Computed properties of ZrTiFe2H2 (C2/m)

ZrTiFe2H2 was derived from TiFeH (Pmma) by replacing 50% of the Ti by Zr in an ordered pattern.

r2SCAN: meta-GGA DFT, gave the structure
HSE06: hybrid DFT, relaxed for itself
PBEsol: plane-wave DFT, relaxed for itself
PET-OMat-S: machine-learned potential, relaxed for itself

Computing times, on virtual CPUs of a shared AMD EPYC server
Method | k-points | One run
r2SCAN | 8×8×8 | 3 min on 1 CPU
PBEsol | 8×8×8 | 89 s on 1 CPU
r2SCAN+rVV10 | 8×8×8 | 96 s on 1 CPU
HSE06 | 8×8×8 | 97 s on 8 CPUs
PET-OMat-S | n/a | under 1 s on 1 CPU
PBEsol+DMFT (w2dynamics) | 8×8×8 | not given
One run is the wall time to compute the 12-atom cell from scratch, at fixed geometry with those k-points, plus any analysis of its bands, orbitals and charges, which differs between methods. DMFT's k-points and times are for primitive cells, which can have fewer atoms, and one run covers its bands and all the iterations of its loop.

The properties listed below are for a state with no moment on Fe. HSE06 tends to make a metal's bands too wide and its moments too large, so a GGA is often nearer to measurement. The density of states is a broadened average over interpolated bands, and can be 20% or more from the value at the Fermi level itself. A review of the runs doubts the formation energy from r2SCAN, r2SCAN+rVV10 and HSE06, as a missing or small moment may come from starting with too little spin, or none.

data_ZrTiFe2H2
_symmetry_space_group_name_H-M 'C2/m'
_symmetry_Int_Tables_number 12
_cell_length_a 8.708
_cell_length_b 6.02
_cell_length_c 6.395
_cell_angle_alpha 90
_cell_angle_beta 132.83
_cell_angle_gamma 90
loop_
_atom_site_label
_atom_site_fract_x
_atom_site_fract_y
_atom_site_fract_z
H1 0.25 0.25 0
H2 0 0.2678 0
Ti1 0.2443 0 0.7356
Zr1 0.2495 0 0.2458
Fe1 0.0253 0.2459 0.3006

Property | r2SCAN | HSE06 | PBEsol | PET-OMat-S
Formation energy (eV/atom) | −0.119 | 0.087 | −0.342 | −0.281
Volume per atom (Å³) | 10.24 | 10.17 | 10.03 | 10.42
Bulk modulus (GPa) | 179 | n/a | 184 | 150
Density of states within 0.4 eV of E_F (states/eV per atom) | 0.58 | 0.34 | 0.67 | n/a
Shear modulus (GPa) | 77 | n/a | 71 | 60
Debye temperature from elasticity (K) | 516 | n/a | 493 | 456

It has no band gap in r2SCAN. It has none in HSE06 either. Dynamical mean-field theory (PBEsol+DMFT in w2dynamics; U = 6.6 eV and J = 0.82 eV on Fe d; U = 3.7 eV and J = 0.57 eV on Ti d) describes the paramagnet at 600 K. Such results depend on U and J. The paramagnet is a Fermi liquid. It has a mass enhancement of 1.6 and no large unscreened d moment.

At 0 K, PBEsol finds no imaginary vibration at the zone centre. Its r2SCAN energy of mixing from TiFeH and ZrFeH in the Pmma structure is +92 meV/atom.